Relaxed structures: NaLiBe2As2

Films of NaLiBe2As2 with (11-20) faces were cut to different thicknesses. Each has the bulk's composition, and bare surfaces. Indices refer to the conventional cell of the ordered crystal (P-3m1). The in-plane lattice was held at the bulk's, and all atoms relaxed.

NaLiBe2As2 (P-3m1), relaxed in HSE06:
{"group": "P-3m1", "cell": {"a": 3.783, "c": 8.224}, "sites": [["As", "2d", "1/3", "2/3", 0.727], ["Be", "2d", "1/3", "2/3", 0.2825], ["Li", "1b", 0, 0, 0.5], ["Na", "1a", 0, 0, 0]]}

The (11-20) surface of NaLiBe2As2 (P-3m1), 3.8 Å film, relaxed in HSE06:
12
Lattice="8.2251 0 0 0 6.5522 0 0 0 14.8904" pbc="T T F"
Li 4.113 3.276 5.769
As 2.556 1.086 6.487
As 5.669 5.467 6.487
Be 4.757 0.893 6.86
Be 3.468 5.66 6.86
Na 0 3.276 7.199
Na 0 0 7.691
Be 3.468 2.384 8.031
Be 4.757 4.169 8.031
As 5.669 2.191 8.403
As 2.556 4.362 8.403
Li 4.113 0 9.121

The (11-20) surface of NaLiBe2As2 (P-3m1), 3.8 Å film, relaxed in PBEsol:
12
Lattice="8.0732 0 0 0 6.5484 0 0 0 14.8904" pbc="T T F"
Li 4.037 3.274 5.794
As 2.472 1.071 6.5
As 5.601 5.478 6.5
Be 4.671 0.9 6.855
Be 3.402 5.649 6.855
Na 0 3.274 7.051
Na 0 0 7.84
Be 3.402 2.374 8.035
Be 4.671 4.174 8.035
As 5.601 2.204 8.39
As 2.472 4.345 8.39
Li 4.037 0 9.096

The (11-20) surface of NaLiBe2As2 (P-3m1), 3.8 Å film, relaxed in r2SCAN:
12
Lattice="8.2522 0 0 0 6.5572 0 0 0 14.8904" pbc="T T F"
Li 4.126 3.279 5.735
As 2.567 1.088 6.483
As 5.685 5.469 6.483
Be 4.774 0.89 6.867
Be 3.478 5.667 6.867
Na 0 3.279 7.188
Na 0 0 7.703
Be 3.478 2.389 8.023
Be 4.774 4.168 8.023
As 5.685 2.191 8.407
As 2.567 4.366 8.407
Li 4.126 0 9.156

The (11-20) surface of NaLiBe2As2 (P-3m1), 5.7 Å film, relaxed in HSE06:
18
Lattice="8.2251 0 0 0 6.5522 0 0 0 16.7807" pbc="T T F"
As 2.701 1.172 6.344
As 5.524 5.38 6.344
Be 4.925 0.918 6.62
Na 0 3.276 6.571
Li 4.113 3.276 6.616
Be 3.3 5.634 6.62
Na 0 0 8.39
Li 4.113 0 8.39
Be 2.645 2.132 8.39
As 5.905 2.152 8.39
As 2.32 4.4 8.39
Be 5.58 4.42 8.39
Be 4.925 0.918 10.161
Na 0 3.276 10.21
Li 4.113 3.276 10.164
Be 3.3 5.634 10.161
As 2.701 1.172 10.437
As 5.524 5.38 10.437

The (11-20) surface of NaLiBe2As2 (P-3m1), 5.7 Å film, relaxed in PBEsol:
18
Lattice="8.0732 0 0 0 6.5484 0 0 0 16.7807" pbc="T T F"
As 2.61 1.167 6.342
As 5.464 5.381 6.342
Li 4.037 3.274 6.541
Be 4.821 0.913 6.605
Na 0 3.274 6.59
Be 3.253 5.635 6.605
Na 0 0 8.39
Li 4.037 0 8.39
Be 2.677 2.14 8.39
As 5.764 2.148 8.39
As 2.31 4.4 8.39
Be 5.396 4.409 8.39
Be 4.821 0.913 10.176
Na 0 3.274 10.191
Li 4.037 3.274 10.239
Be 3.253 5.635 10.176
As 2.61 1.167 10.439
As 5.464 5.381 10.439

The (11-20) surface of NaLiBe2As2 (P-3m1), 5.7 Å film, relaxed in r2SCAN:
18
Lattice="8.2522 0 0 0 6.5572 0 0 0 16.7807" pbc="T T F"
As 2.713 1.178 6.348
As 5.539 5.379 6.348
Na 0 3.279 6.55
Be 4.949 0.913 6.613
Li 4.126 3.279 6.644
Be 3.303 5.644 6.613
Na 0 0 8.39
Li 4.126 0 8.39
Be 2.601 2.141 8.39
As 5.949 2.15 8.39
As 2.304 4.407 8.39
Be 5.651 4.416 8.39
Li 4.126 3.279 10.137
Be 4.949 0.913 10.168
Na 0 3.279 10.231
Be 3.303 5.644 10.168
As 2.713 1.178 10.432
As 5.539 5.379 10.432

The (11-20) surface of NaLiBe2As2 (P-3m1), 7.6 Å film, relaxed in HSE06:
24
Lattice="8.2251 0 0 0 6.5522 0 0 0 18.6711" pbc="T T F"
As 2.685 1.152 6.433
As 5.54 5.401 6.433
Na 0 3.276 6.461
Li 4.113 3.276 6.711
Be 4.89 0.886 6.821
Be 3.335 5.666 6.821
Na 0 0 8.15
As 6.029 2.18 8.302
As 2.196 4.373 8.302
Be 2.342 2.136 8.385
Be 5.884 4.416 8.385
Li 4.113 0 8.92
Li 4.113 3.276 9.751
Be 5.884 1.14 10.286
Be 2.342 5.412 10.286
As 2.196 1.096 10.37
As 6.029 5.456 10.37
Na 0 3.276 10.521
Be 3.335 2.39 11.851
Be 4.89 4.162 11.851
Li 4.113 0 11.96
Na 0 0 12.21
As 5.54 2.125 12.238
As 2.685 4.428 12.238

The (11-20) surface of NaLiBe2As2 (P-3m1), 7.6 Å film, relaxed in PBEsol:
24
Lattice="8.0732 0 0 0 6.5484 0 0 0 18.6711" pbc="T T F"
As 2.601 1.148 6.427
As 5.472 5.401 6.427
Na 0 3.274 6.457
Li 4.037 3.274 6.715
Be 4.801 0.885 6.815
Be 3.273 5.663 6.815
Na 0 0 8.138
As 5.918 2.177 8.305
As 2.155 4.371 8.305
Be 2.291 2.137 8.385
Be 5.782 4.411 8.385
Li 4.037 0 8.908
Li 4.037 3.274 9.763
Be 5.782 1.137 10.286
Be 2.291 5.412 10.286
As 2.155 1.097 10.366
As 5.918 5.451 10.366
Na 0 3.274 10.533
Be 3.273 2.389 11.856
Be 4.801 4.159 11.856
Li 4.037 0 11.956
Na 0 0 12.214
As 5.472 2.127 12.244
As 2.601 4.422 12.244

The (11-20) surface of NaLiBe2As2 (P-3m1), 7.6 Å film, relaxed in r2SCAN:
24
Lattice="8.2522 0 0 0 6.5572 0 0 0 18.6711" pbc="T T F"
As 2.698 1.159 6.443
Na 0 3.279 6.441
As 5.554 5.398 6.443
Li 4.126 3.279 6.712
Be 4.912 0.88 6.823
Be 3.341 5.677 6.823
Na 0 0 8.144
As 6.066 2.176 8.3
As 2.186 4.381 8.3
Be 2.319 2.147 8.387
Be 5.934 4.41 8.387
Li 4.126 0 8.936
Li 4.126 3.279 9.735
Be 5.934 1.132 10.284
Be 2.319 5.425 10.284
As 2.186 1.103 10.372
As 6.066 5.455 10.372
Na 0 3.279 10.527
Be 3.341 2.398 11.849
Be 4.912 4.159 11.849
Li 4.126 0 11.96
Na 0 0 12.23
As 5.554 2.12 12.228
As 2.698 4.437 12.228

The (11-20) surface of NaLiBe2As2 (P-3m1), 9.5 Å film, relaxed in HSE06:
30
Lattice="8.2251 0 0 0 6.5522 0 0 0 20.5615" pbc="T T F"
As 2.708 1.171 6.419
As 5.517 5.382 6.419
Na 0 3.276 6.479
Li 4.113 3.276 6.706
Be 4.894 0.874 6.829
Be 3.331 5.679 6.829
Na 0 0 8.075
As 6 2.174 8.333
As 2.225 4.378 8.333
Be 2.412 2.161 8.376
Be 5.813 4.391 8.376
Li 4.113 0 8.937
As 2.12 1.094 10.281
Be 6.09 1.115 10.281
Na 0 3.276 10.281
Li 4.113 3.276 10.281
Be 2.135 5.438 10.281
As 6.105 5.458 10.281
Li 4.113 0 11.624
Be 2.412 2.161 12.186
As 6 2.174 12.229
As 2.225 4.378 12.229
Be 5.813 4.391 12.186
Na 0 0 12.487
Be 4.894 0.874 13.733
Be 3.331 5.679 13.733
Li 4.113 3.276 13.856
As 2.708 1.171 14.142
Na 0 3.276 14.083
As 5.517 5.382 14.142

The (11-20) surface of NaLiBe2As2 (P-3m1), 9.5 Å film, relaxed in PBEsol:
30
Lattice="8.0732 0 0 0 6.5484 0 0 0 20.5615" pbc="T T F"
As 2.62 1.165 6.411
As 5.453 5.384 6.411
Na 0 3.274 6.489
Li 4.037 3.274 6.679
Be 4.799 0.872 6.826
Be 3.274 5.677 6.826
Na 0 0 8.057
As 5.872 2.175 8.339
As 2.201 4.373 8.339
Be 2.385 2.157 8.379
Be 5.688 4.392 8.379
Li 4.037 0 8.938
As 2.067 1.094 10.281
Be 5.986 1.111 10.281
Na 0 3.274 10.281
Li 4.037 3.274 10.281
Be 2.087 5.438 10.281
As 6.006 5.454 10.281
Li 4.037 0 11.623
Be 2.385 2.157 12.183
As 5.872 2.175 12.223
As 2.201 4.373 12.223
Be 5.688 4.392 12.183
Na 0 0 12.505
Be 4.799 0.872 13.736
Be 3.274 5.677 13.736
Li 4.037 3.274 13.883
As 2.62 1.165 14.15
Na 0 3.274 14.072
As 5.453 5.384 14.15

The (11-20) surface of NaLiBe2As2 (P-3m1), 9.5 Å film, relaxed in r2SCAN:
30
Lattice="8.2522 0 0 0 6.5572 0 0 0 20.5615" pbc="T T F"
As 2.722 1.178 6.428
As 5.53 5.379 6.428
Na 0 3.279 6.454
Li 4.126 3.279 6.727
Be 4.917 0.869 6.826
Be 3.335 5.688 6.826
Na 0 0 8.069
As 6.042 2.171 8.329
As 2.21 4.387 8.329
Be 2.384 2.17 8.375
Be 5.868 4.387 8.375
Li 4.126 0 8.942
As 2.115 1.098 10.281
Be 6.134 1.112 10.281
Na 0 3.279 10.281
Li 4.126 3.279 10.281
Be 2.118 5.446 10.281
As 6.138 5.46 10.281
Li 4.126 0 11.619
Be 2.384 2.17 12.186
As 6.042 2.171 12.232
As 2.21 4.387 12.232
Be 5.868 4.387 12.186
Na 0 0 12.492
Be 4.917 0.869 13.735
Be 3.335 5.688 13.735
Li 4.126 3.279 13.835
As 2.722 1.178 14.134
Na 0 3.279 14.108
As 5.53 5.379 14.134
